Crystal record: Ta3Al2SiC5 (P1)

Ta3Al2SiC5 was derived from Nb3Si3C5 (Cm; itself made from Nb6C5 by substitution) by replacing Nb by Ta, then replacing 66.7% of the Si by Al in an ordered pattern.

PBEsol: plane-wave DFT (GPAW), gave the structure
MACE-MPA-0: machine-learned potential, relaxed for itself

Computing times, on virtual CPUs of a shared server
Method | k-points | One run
PBEsol (GPAW) | 8×8×6 | 2.4 min on 8 CPUs
revTPSS (VASP) | 8×8×6 | not given
MACE-MPA-0 | n/a | under 1 s on 1 CPU
One run is the wall time to compute the 11-atom cell from scratch, at fixed geometry with those k-points, plus any analysis of its bands, orbitals and charges, which differs between methods.

The cell's proportions changed by 30% as it relaxed. The density of states is a broadened average over interpolated bands, and can be 20% or more from the value at the Fermi level itself. The formation energy's elemental references include diamond-cubic C.

Method | Formation energy (eV/atom) | Volume per atom (Å³) | Bulk modulus (GPa) | Density of states within 0.4 eV of E_F (states/eV per atom)
PBEsol | −0.012 | 10.97 | n/a | 0.34
MACE-MPA-0 | −0.046 | 11.39 | 169 | n/a

It has no band gap in PBEsol, and the states at the Fermi level are mainly Ta d.

At 0 K, MACE-MPA-0 finds no imaginary vibration at the zone centre.

The crystal is triclinic (P1). Its primitive cell in POSCAR format:
Ta3Al2SiC5
1.0
-2.6345 -4.6022 -0.1754
-2.6181 4.5972 -0.2185
2.024 0.0261 -4.842
C Al Si Ta
5 2 1 3
Direct
0.5268 0.5151 0.5156
0.6868 0.3562 0.9895
0.3359 0.673 0.9913
0.8241 0.1691 0.5118
0.1525 0.8193 0.5035
0.7393 0.7406 0.2541
0.5725 0.9134 0.7464
0.8989 0.5536 0.7267
0.2497 0.2509 0.7501
0.0894 0.4283 0.2598
0.4241 0.0804 0.2512